Relaxed structures: RbNiCl3

One point defect at a time was put into RbNiCl3: Cl vacancy; Ni vacancy. The perfect cell has 30 atoms. Its lattice was held, and the atoms relaxed.

A neutral Cl vacancy in RbNiCl3 (P63/mmc), 30-atom cell, spin-polarized, not the ground state, relaxed in PBEsol (Quantum ESPRESSO):
{"group": "C2", "cell": {"a": 13.518, "b": 11.912, "c": 9.009, "beta": 99.65}, "sites": [["Cl", "2a", 0, 0.0722, 0], ["Cl", "4c", 0.0778, 0.493, 0.6566], ["Cl", "4c", 0.0781, 0.838, 0.1552], ["Cl", "4c", 0.0834, 0.3358, 0.1884], ["Cl", "4c", 0.0888, 0.9956, 0.674], ["Cl", "4c", 0.1673, 0.7597, 0.8273], ["Cl", "4c", 0.1715, 0.5814, 0.328], ["Cl", "4c", 0.2361, 0.3376, 0.4945], ["Cl", "4c", 0.2466, 0.9912, 0.9884], ["Ni", "4c", 0.0819, 0.4284, 0.4185], ["Ni", "4c", 0.0838, 0.9159, 0.9144], ["Ni", "4c", 0.2469, 0.4163, 0.2551], ["Rb", "2a", 0, 0.581, 0], ["Rb", "2b", 0, 0.749, 0.5], ["Rb", "4c", 0.1706, 0.2474, 0.8432], ["Rb", "4c", 0.1742, 0.0785, 0.3299]]}
